Monoclinic Hf2PtS2Te2Se2 from first principles

Hf2PtS2Te2Se2 was built from Sn2PtS2Se4 (Cm; itself made from SnSe2 by substitution) by replacing Sn by Hf, then replacing 50% of the Se by Te in an ordered pattern.

Structure relaxed by r2SCAN+D3(BJ) in the program VASP. Relaxed separately: rev-vdW-DF2 (VASP).

Computing times, on virtual CPUs of a shared AMD EPYC server
Method | k-points | One run
r2SCAN+D3(BJ) (VASP) | 9×9×4 | not given
r2SCAN+D3(BJ) (GPAW) | 9×9×4 | 13 min on 8 CPUs
rev-vdW-DF2 (VASP) | 9×9×4 | not given
One run is the wall time to compute the 9-atom cell from scratch, at fixed geometry with those k-points, plus any analysis of its bands, orbitals and charges, which differs between methods.

The formation energy's elemental references include the S8 molecule. The density of states is a broadened average over interpolated bands, and can be 20% or more from the value at the Fermi level itself.

Property | Method and value
Formation energy (eV/atom) | r2SCAN+D3(BJ) gives −1.032, rev-vdW-DF2 gives −0.906
Volume per atom (Å³) | r2SCAN+D3(BJ) gives 25.48, rev-vdW-DF2 gives 25.16
Density of states within 0.4 eV of E_F (states/eV per atom) | r2SCAN+D3(BJ) gives 0.33, rev-vdW-DF2 gives 0.35

It has no band gap in r2SCAN+D3(BJ).

Its r2SCAN+D3(BJ) energy of mixing from Hf2PtS2Se4 and Hf2PtS2Te4 in the Cm structure is +45 meV/atom.

The crystal is monoclinic (Cm). Its primitive cell in extended XYZ format, in Å:
9
Lattice="0 -3.723 0 -2.3799 1.8615 -6.7298 9.2495 0 0.2773" pbc="T T T"
S 0.704 0 -2.39
S 5.964 -1.862 -4.065
Te -0.319 0 -5.957
Te 7.213 -1.862 -0.3
Se 2.742 -1.862 -4.8
Se 4.253 0 -1.773
Hf -2.321 -1.862 -6.685
Hf 2.446 -1.862 -2.209
Pt 4.417 0 -4.359